Ag3Pd3Sb2 (I-4m2)

Ag3Pd3Sb2 was built from Pt3Pd3Sb2 (I-4m2; itself made from Pt3Sb by substitution) by replacing Pt by Ag.

How was it computed?
GPAW relaxed the cell in PBEsol, with GPAW's PBE PAW data sets, plane waves to 600 eV, Gaussian smearing of 0.1 eV. A copy was also relaxed with the machine-learned potential MACE-MPA-0.

Computing times, on virtual CPUs of a shared server
Method | k-points | One run
PBEsol (GPAW) | 9×9×9 | 11 min on 8 CPUs
revTPSS (VASP) | 9×9×9 | not given
MACE-MPA-0 | n/a | under 1 s on 1 CPU
One run is the wall time to compute the 8-atom cell from scratch, at fixed geometry with those k-points, plus any analysis of its bands, orbitals and charges, which differs between methods.

The density of states is a broadened average over interpolated bands, and can be 20% or more from the value at the Fermi level itself.

Where are the atoms?
data_Ag3Pd3Sb2
_symmetry_space_group_name_H-M 'I-4m2'
_symmetry_Int_Tables_number 119
_cell_length_a 3.995
_cell_length_b 3.995
_cell_length_c 17.166
_cell_angle_alpha 90
_cell_angle_beta 90
_cell_angle_gamma 90
loop_
_atom_site_label
_atom_site_fract_x
_atom_site_fract_y
_atom_site_fract_z
Pd1 0.5 0 0.25
Pd2 0 0 0.378
Sb1 0 0 0.1338
Ag1 0 0.5 0.0002
Ag2 0 0.5 0.25

What does the calculation predict?
Property | PBEsol | MACE-MPA-0
Formation energy (eV/atom) | −0.195 | −0.204
Volume per atom (Å³) | 17.12 | 18.14
Bulk modulus (GPa) | n/a | 99
Density of states at E_F (states/eV per atom) | 0.49 | n/a

It has no band gap in PBEsol.

What is known of its stability?
At 0 K, MACE-MPA-0 finds no imaginary vibration in a supercell of 32 atoms.